Relaxed structures: Hf5NbN6

In Hf5NbN6, one N atom in 24 (site 3 of 3) was replaced by C or O. All runs used one cell of 48 atoms, in which the atoms and the lattice relaxed.

Hf5NbN6 (P-6m2), relaxed in HSE06:
{"group": "P-6m2", "cell": {"a": 3.109, "c": 16.306}, "sites": [["Hf", "1d", "1/3", "2/3", 0.5], ["Hf", "2g", 0, 0, 0.3327], ["Hf", "2h", "1/3", "2/3", 0.1678], ["N", "2i", "2/3", "1/3", 0.081], ["N", "2i", "2/3", "1/3", 0.2504], ["N", "2i", "2/3", "1/3", 0.4164], ["Nb", "1a", 0, 0, 0]]}

C substituting for N (site 3 of 3) in Hf5NbN6 (P-6m2), 1 in 24, relaxed in r2SCAN:
{"group": "P3m1", "cell": {"a": 6.236, "c": 16.348}, "sites": [["C", "1a", 0, 0, 0.9195], ["Hf", "1b", "1/3", "2/3", 0.1671], ["Hf", "1b", "1/3", "2/3", 0.5003], ["Hf", "1b", "1/3", "2/3", 0.8322], ["Hf", "1c", "2/3", "1/3", 0.3327], ["Hf", "1c", "2/3", "1/3", 0.6673], ["Hf", "3d", 0.1665, 0.333, 0.667], ["Hf", "3d", 0.1667, 0.3335, 0.3328], ["Hf", "3d", 0.3327, 0.1664, 0.8332], ["Hf", "3d", 0.3332, 0.1666, 0.1676], ["Hf", "3d", 0.3334, 0.1667, 0.5], ["N", "1a", 0, 0, 0.0825], ["N", "1a", 0, 0, 0.2502], ["N", "1a", 0, 0, 0.4164], ["N", "1a", 0, 0, 0.5829], ["N", "1a", 0, 0, 0.7485], ["N", "3d", 0.0003, 0.5002, 0.2501], ["N", "3d", 0.0014, 0.5007, 0.7497], ["N", "3d", 0.5, 0, 0.4164], ["N", "3d", 0.5, 0.0001, 0.5832], ["N", "3d", 0.5001, 0.0002, 0.9187], ["N", "3d", 0.5014, 0.0028, 0.0818], ["Nb", "1c", "2/3", "1/3", 0.0003], ["Nb", "3d", 0.1661, 0.3322, 0.9995]]}

C substituting for N (site 3 of 3) in Hf5NbN6 (P-6m2), 1 in 24, relaxed in PBEsol:
{"group": "P3m1", "cell": {"a": 6.204, "c": 16.227}, "sites": [["C", "1a", 0, 0, 0.9199], ["Hf", "1b", "1/3", "2/3", 0.1668], ["Hf", "1b", "1/3", "2/3", 0.5003], ["Hf", "1b", "1/3", "2/3", 0.8327], ["Hf", "1c", "2/3", "1/3", 0.3326], ["Hf", "1c", "2/3", "1/3", 0.6673], ["Hf", "3d", 0.1665, 0.333, 0.667], ["Hf", "3d", 0.1667, 0.3334, 0.3328], ["Hf", "3d", 0.3329, 0.1664, 0.8335], ["Hf", "3d", 0.3332, 0.1666, 0.1672], ["Hf", "3d", 0.3334, 0.1667, 0.5], ["N", "1a", 0, 0, 0.0819], ["N", "1a", 0, 0, 0.2499], ["N", "1a", 0, 0, 0.4164], ["N", "1a", 0, 0, 0.583], ["N", "1a", 0, 0, 0.7488], ["N", "3d", 0, 0.5, 0.4164], ["N", "3d", 0.0003, 0.5002, 0.2498], ["N", "3d", 0.0013, 0.5007, 0.7499], ["N", "3d", 0.5, 0.0001, 0.9193], ["N", "3d", 0.5001, 0.0001, 0.5832], ["N", "3d", 0.5013, 0.0026, 0.0813], ["Nb", "1c", "2/3", "1/3", 0.0002], ["Nb", "3d", 0.1664, 0.3328, 0.9996]]}

C substituting for N (site 3 of 3) in Hf5NbN6 (P-6m2), 1 in 24, relaxed in HSE06:
{"group": "P3m1", "cell": {"a": 6.232, "c": 16.272}, "sites": [["C", "1a", 0, 0, 0.9201], ["Hf", "1b", "1/3", "2/3", 0.1667], ["Hf", "1b", "1/3", "2/3", 0.5002], ["Hf", "1b", "1/3", "2/3", 0.8326], ["Hf", "1c", "2/3", "1/3", 0.3324], ["Hf", "1c", "2/3", "1/3", 0.6676], ["Hf", "3d", 0.1665, 0.333, 0.6672], ["Hf", "3d", 0.1667, 0.3335, 0.3325], ["Hf", "3d", 0.3327, 0.1663, 0.8335], ["Hf", "3d", 0.3332, 0.1666, 0.1673], ["Hf", "3d", 0.3334, 0.1667, 0.5], ["N", "1a", 0, 0, 0.0819], ["N", "1a", 0, 0, 0.25], ["N", "1a", 0, 0, 0.4163], ["N", "1a", 0, 0, 0.583], ["N", "1a", 0, 0, 0.7487], ["N", "3d", 0, 0.5, 0.4163], ["N", "3d", 0.0004, 0.5002, 0.2498], ["N", "3d", 0.0013, 0.5006, 0.75], ["N", "3d", 0.5, 0, 0.5833], ["N", "3d", 0.5, 0, 0.9193], ["N", "3d", 0.5015, 0.0029, 0.0813], ["Nb", "1c", "2/3", "1/3", 0.0003], ["Nb", "3d", 0.1661, 0.3322, 0.9996]]}

O substituting for N (site 3 of 3) in Hf5NbN6 (P-6m2), 1 in 24, relaxed in r2SCAN:
{"group": "P3m1", "cell": {"a": 6.217, "c": 16.431}, "sites": [["Hf", "1b", "1/3", "2/3", 0.1698], ["Hf", "1b", "1/3", "2/3", 0.5], ["Hf", "1b", "1/3", "2/3", 0.8317], ["Hf", "1c", "2/3", "1/3", 0.3333], ["Hf", "1c", "2/3", "1/3", 0.6653], ["Hf", "3d", 0.1666, 0.3332, 0.6666], ["Hf", "3d", 0.1666, 0.3332, 0.3332], ["Hf", "3d", 0.3332, 0.1666, 0.169], ["Hf", "3d", 0.3334, 0.1667, 0.4999], ["Hf", "3d", 0.3381, 0.169, 0.8297], ["N", "1a", 0, 0, 0.0805], ["N", "1a", 0, 0, 0.2509], ["N", "1a", 0, 0, 0.4166], ["N", "1a", 0, 0, 0.5836], ["N", "1a", 0, 0, 0.7501], ["N", "3d", 0.0002, 0.5001, 0.4164], ["N", "3d", 0.0004, 0.5002, 0.9188], ["N", "3d", 0.0006, 0.5003, 0.5835], ["N", "3d", 0.0018, 0.5009, 0.0819], ["N", "3d", 0.5001, 0.0003, 0.7486], ["N", "3d", 0.5002, 0.0004, 0.2512], ["Nb", "1c", "2/3", "1/3", 0.9999], ["Nb", "3d", 0.1697, 0.3394, 0.0015], ["O", "1a", 0, 0, 0.9174]]}

O substituting for N (site 3 of 3) in Hf5NbN6 (P-6m2), 1 in 24, relaxed in PBEsol:
{"group": "P3m1", "cell": {"a": 6.186, "c": 16.305}, "sites": [["Hf", "1b", "1/3", "2/3", 0.1691], ["Hf", "1b", "1/3", "2/3", 0.4999], ["Hf", "1b", "1/3", "2/3", 0.8321], ["Hf", "1c", "2/3", "1/3", 0.3332], ["Hf", "1c", "2/3", "1/3", 0.6657], ["Hf", "3d", 0.1666, 0.3332, 0.3331], ["Hf", "3d", 0.1666, 0.3332, 0.6668], ["Hf", "3d", 0.3331, 0.1666, 0.1684], ["Hf", "3d", 0.3333, 0.1667, 0.4999], ["Hf", "3d", 0.3377, 0.1689, 0.8303], ["N", "1a", 0, 0, 0.0797], ["N", "1a", 0, 0, 0.2503], ["N", "1a", 0, 0, 0.4166], ["N", "1a", 0, 0, 0.5837], ["N", "1a", 0, 0, 0.7508], ["N", "3d", 0.0001, 0.5, 0.4164], ["N", "3d", 0.0002, 0.5001, 0.9193], ["N", "3d", 0.0005, 0.5002, 0.5835], ["N", "3d", 0.0016, 0.5008, 0.0813], ["N", "3d", 0.5002, 0.0004, 0.7493], ["N", "3d", 0.5002, 0.0004, 0.2506], ["Nb", "1c", "2/3", "1/3", 0.9999], ["Nb", "3d", 0.1695, 0.3389, 0.0014], ["O", "1a", 0, 0, 0.9182]]}

O substituting for N (site 3 of 3) in Hf5NbN6 (P-6m2), 1 in 24, relaxed in HSE06:
{"group": "P3m1", "cell": {"a": 6.213, "c": 16.357}, "sites": [["Hf", "1b", "1/3", "2/3", 0.1697], ["Hf", "1b", "1/3", "2/3", 0.5], ["Hf", "1b", "1/3", "2/3", 0.8318], ["Hf", "1c", "2/3", "1/3", 0.333], ["Hf", "1c", "2/3", "1/3", 0.6655], ["Hf", "3d", 0.1666, 0.3331, 0.6669], ["Hf", "3d", 0.1666, 0.3332, 0.3329], ["Hf", "3d", 0.3333, "1/6", 0.1688], ["Hf", "3d", 0.3336, 0.1668, 0.4999], ["Hf", "3d", 0.3383, 0.1691, 0.8299], ["N", "1a", 0, 0, 0.0801], ["N", "1a", 0, 0, 0.2509], ["N", "1a", 0, 0, 0.4165], ["N", "1a", 0, 0, 0.5838], ["N", "1a", 0, 0, 0.7501], ["N", "3d", 0.0003, 0.5001, 0.4163], ["N", "3d", 0.0004, 0.5002, 0.9192], ["N", "3d", 0.0007, 0.5004, 0.5837], ["N", "3d", 0.0021, 0.5011, 0.0815], ["N", "3d", 0.5001, 0.0002, 0.7486], ["N", "3d", 0.5002, 0.0004, 0.2511], ["Nb", "1c", "2/3", "1/3", 0.9999], ["Nb", "3d", 0.1697, 0.3395, 0.0015], ["O", "1a", 0, 0, 0.918]]}
